Relaxed structures: YInSc2Te2

In YInSc2Te2, a fraction x of the Y atoms was replaced by La. Every composition used one cell of 12 atoms with 2 of these sites, and the atoms and the lattice relaxed.

YInSc2Te2 (P4mm), relaxed in AM05 (VASP):
{"group": "P4mm", "cell": {"a": 4.364, "c": 8.04}, "sites": [["In", "1b", 0.5, 0.5, 0.6565], ["Sc", "2c", 0, 0.5, 0.9952], ["Te", "1a", 0, 0, 0.7539], ["Te", "1b", 0.5, 0.5, 0.2378], ["Y", "1a", 0, 0, 0.3615]]}

YInSc2Te2 (P4mm), relaxed in vdW-DF2 (VASP):
{"group": "P4mm", "cell": {"a": 4.578, "c": 8.403}, "sites": [["In", "1b", 0.5, 0.5, 0.6636], ["Sc", "2c", 0, 0.5, 0.9991], ["Te", "1a", 0, 0, 0.7555], ["Te", "1b", 0.5, 0.5, 0.2399], ["Y", "1a", 0, 0, 0.3429]]}

YInSc2Te2 (P4mm), relaxed in LDA (CP2K):
{"group": "P4mm", "cell": {"a": 4.328, "c": 7.938}, "sites": [["In", "1b", 0.5, 0.5, 0.6589], ["Sc", "2c", 0, 0.5, 0.9946], ["Te", "1a", 0, 0, 0.753], ["Te", "1b", 0.5, 0.5, 0.238], ["Y", "1a", 0, 0, 0.3609]]}

LaYIn2Sc4Te4 (I4mm), unstable to distortion according to a learned potential, relaxed in PBEsol (our DFT code):
{"group": "I4mm", "cell": {"a": 6.18, "c": 16.389}, "sites": [["In", "4b", 0, 0.5, 0.4206], ["La", "2a", 0, 0, 0.5618], ["Sc", "8c", 0.2495, 0.2495, 0.754], ["Te", "2a", 0, 0, 0.3687], ["Te", "2a", 0, 0, 0.8726], ["Te", "4b", 0, 0.5, 0.1346], ["Y", "2a", 0, 0, 0.0703]]}

LaYIn2Sc4Te4 (I4mm), unstable to distortion according to a learned potential, relaxed in AM05 (VASP):
{"group": "I4mm", "cell": {"a": 6.186, "c": 16.411}, "sites": [["In", "4b", 0, 0.5, 0.4204], ["La", "2a", 0, 0, 0.562], ["Sc", "8c", 0.2496, 0.2496, 0.7539], ["Te", "2a", 0, 0, 0.369], ["Te", "2a", 0, 0, 0.8726], ["Te", "4b", 0, 0.5, 0.1345], ["Y", "2a", 0, 0, 0.0709]]}

LaYIn2Sc4Te4 (I4mm), unstable to distortion according to a learned potential, relaxed in vdW-DF2 (VASP):
{"group": "I4mm", "cell": {"a": 6.472, "c": 17.315}, "sites": [["In", "4b", 0, 0.5, 0.4189], ["La", "2a", 0, 0, 0.5639], ["Sc", "8c", 0.249, 0.249, 0.2521], ["Te", "2a", 0, 0, 0.3671], ["Te", "2a", 0, 0, 0.8673], ["Te", "4b", 0, 0.5, 0.1344], ["Y", "2a", 0, 0, 0.0867]]}

LaYIn2Sc4Te4 (I4mm), unstable to distortion according to a learned potential, relaxed in HSE06 (our DFT code):
{"group": "I4mm", "cell": {"a": 6.324, "c": 16.312}, "sites": [["In", "4b", 0, 0.5, 0.4238], ["La", "2a", 0, 0, 0.5621], ["Sc", "8c", 0.2498, 0.2498, 0.2536], ["Te", "2a", 0, 0, 0.3643], ["Te", "2a", 0, 0, 0.8666], ["Te", "4b", 0, 0.5, 0.1383], ["Y", "2a", 0, 0, 0.0684]]}

LaYIn2Sc4Te4 (I4mm), unstable to distortion according to a learned potential, relaxed in LDA (CP2K):
{"group": "I4mm", "cell": {"a": 6.143, "c": 16.234}, "sites": [["In", "4b", 0, 0.5, 0.4204], ["La", "2a", 0, 0, 0.5617], ["Sc", "8c", 0.2495, 0.2495, 0.7542], ["Te", "2a", 0, 0, 0.3679], ["Te", "2a", 0, 0, 0.8724], ["Te", "4b", 0, 0.5, 0.1351], ["Y", "2a", 0, 0, 0.0703]]}

LaInSc2Te2 (P4mm), relaxed in r2SCAN (our DFT code):
{"group": "P4mm", "cell": {"a": 4.473, "c": 8.371}, "sites": [["In", "1b", 0.5, 0.5, 0.6658], ["La", "1a", 0, 0, 0.3744], ["Sc", "2c", 0, 0.5, 0.9875], ["Te", "1a", 0, 0, 0.7655], ["Te", "1b", 0.5, 0.5, 0.2193]]}

LaInSc2Te2 (P4mm), relaxed in PBEsol (our DFT code):
{"group": "P4mm", "cell": {"a": 4.39, "c": 8.298}, "sites": [["In", "1b", 0.5, 0.5, 0.6621], ["La", "1a", 0, 0, 0.3739], ["Sc", "2c", 0, 0.5, 0.9889], ["Te", "1a", 0, 0, 0.7619], ["Te", "1b", 0.5, 0.5, 0.2244]]}

LaInSc2Te2 (P4mm), relaxed in AM05 (VASP):
{"group": "P4mm", "cell": {"a": 4.394, "c": 8.307}, "sites": [["In", "1b", 0.5, 0.5, 0.6624], ["La", "1a", 0, 0, 0.3731], ["Sc", "2c", 0, 0.5, 0.9891], ["Te", "1a", 0, 0, 0.7617], ["Te", "1b", 0.5, 0.5, 0.2247]]}

LaInSc2Te2 (P4mm), relaxed in vdW-DF2 (VASP):
{"group": "P4mm", "cell": {"a": 4.61, "c": 8.656}, "sites": [["In", "1b", 0.5, 0.5, 0.6582], ["La", "1a", 0, 0, 0.3709], ["Sc", "2c", 0, 0.5, 0.9904], ["Te", "1a", 0, 0, 0.7694], ["Te", "1b", 0.5, 0.5, 0.2207]]}

LaInSc2Te2 (P4mm), relaxed in LDA (CP2K):
{"group": "P4mm", "cell": {"a": 4.368, "c": 8.229}, "sites": [["In", "1b", 0.5, 0.5, 0.6614], ["La", "1a", 0, 0, 0.3748], ["Sc", "2c", 0, 0.5, 0.9885], ["Te", "1a", 0, 0, 0.7645], ["Te", "1b", 0.5, 0.5, 0.2225]]}
